Computed properties of Cu6GeGa (Pmm2)

This crystal was built from Cu6SnSi (Pmm2; itself made from Cu6SnGe by substitution) by replacing Si by Ga, then replacing Sn by Ge.

VASP relaxed the cell in PBEsol, with PBE PAW potentials (Cu, Ga_d, Ge_d), a 500 eV cutoff, Gaussian smearing of 0.1 eV. A copy was also relaxed with the machine-learned potential SevenNet-l3i5.

Computing times, on virtual CPUs of a shared server
Method | k-points | One run
PBEsol (VASP) | 9×7×8 | 2.4 min on 2 CPUs
SevenNet-l3i5 | n/a | under 1 s on 1 CPU
One run is the wall time to compute the 8-atom cell from scratch, at fixed geometry with those k-points, plus any analysis of its bands, orbitals and charges, which differs between methods.

The density of states is a broadened average over interpolated bands, and can be 20% or more from the value at the Fermi level itself.

The crystal is orthorhombic (Pmm2). Its primitive cell in fractional coordinates:
a, b, c = 4.17, 5.179, 4.497 Å; α, β, γ = 90°, 90°, 90°
Ga 0.5 0.5 0.6724
Cu 0.5 0.7507 0.1646
Cu 0 0.2515 0.8347
Cu 0 0.7485 0.8347
Cu 0.5 0.2493 0.1646
Cu 0 0.5 0.3319
Cu 0.5 0 0.6661
Ge 0 0 0.331

At 0 K, SevenNet-l3i5 finds no imaginary vibration in a supercell of 64 atoms.

Method | Formation energy (eV/atom) | Volume per atom (Å³) | Bulk modulus (GPa) | Density of states at E_F (states/eV per atom)
PBEsol | −0.083 | 12.14 | n/a | 0.28
SevenNet-l3i5 | −0.058 | 12.66 | 130 | n/a

It has no band gap in PBEsol.